Relaxed structures: CuGaBr4

A uniaxial stress strained CuGaBr4 along [010]. Positive strain is tensile. Indices refer to the conventional cell of the ordered crystal (C2/m). On the hexagonal axes of the simpler crystal in which Cu and Ga aren't told apart, [010] is of the type <11-20>. The atoms and the rest of the lattice relaxed, so that the only stress is the imposed one.

CuGaBr4 (C2/m), -1% uniaxial strain along [010], relaxed in PBE+D3(BJ) (Quantum ESPRESSO) (doubtful):
{"group": "C2/m", "cell": {"a": 12.462, "b": 3.716, "c": 6.498, "beta": 100.92}, "sites": [["Br", "4i", 0.117, 0.5, 0.8575], ["Br", "4i", 0.123, 0, 0.3796], ["Cu", "2a", 0, 0, 0], ["Ga", "2d", 0, 0.5, 0.5]]}

CuGaBr4 (C2/m), -0.5% uniaxial strain along [010], relaxed in PBE+D3(BJ) (Quantum ESPRESSO) (doubtful):
{"group": "C2/m", "cell": {"a": 12.444, "b": 3.734, "c": 6.485, "beta": 101.12}, "sites": [["Br", "4i", 0.1172, 0.5, 0.8584], ["Br", "4i", 0.1229, 0, 0.3801], ["Cu", "2a", 0, 0, 0], ["Ga", "2d", 0, 0.5, 0.5]]}

CuGaBr4 (C2/m), +0.5% uniaxial strain along [010], relaxed in PBE+D3(BJ) (Quantum ESPRESSO) (doubtful):
{"group": "C2/m", "cell": {"a": 12.397, "b": 3.772, "c": 6.457, "beta": 101.54}, "sites": [["Br", "4i", 0.1179, 0.5, 0.8601], ["Br", "4i", 0.1228, 0, 0.3808], ["Cu", "2a", 0, 0, 0], ["Ga", "2d", 0, 0.5, 0.5]]}

CuGaBr4 (C2/m), +1% uniaxial strain along [010], relaxed in PBE+D3(BJ) (Quantum ESPRESSO) (doubtful):
{"group": "C2/m", "cell": {"a": 12.422, "b": 3.791, "c": 6.457, "beta": 101.54}, "sites": [["Br", "4i", 0.1174, 0.5, 0.8599], ["Br", "4i", 0.1223, 0, 0.3807], ["Cu", "2a", 0, 0, 0], ["Ga", "2d", 0, 0.5, 0.5]]}

CuGaBr4 (C2/m), +1% uniaxial strain along [010], other dimensions held, relaxed in PBE+D3(BJ) (Quantum ESPRESSO) (doubtful):
{"group": "C2/m", "cell": {"a": 12.405, "b": 3.791, "c": 6.468, "beta": 101.35}, "sites": [["Br", "4i", 0.1174, 0.5, 0.8591], ["Br", "4i", 0.1224, 0, 0.38], ["Cu", "2a", 0, 0, 0], ["Ga", "2d", 0, 0.5, 0.5]]}
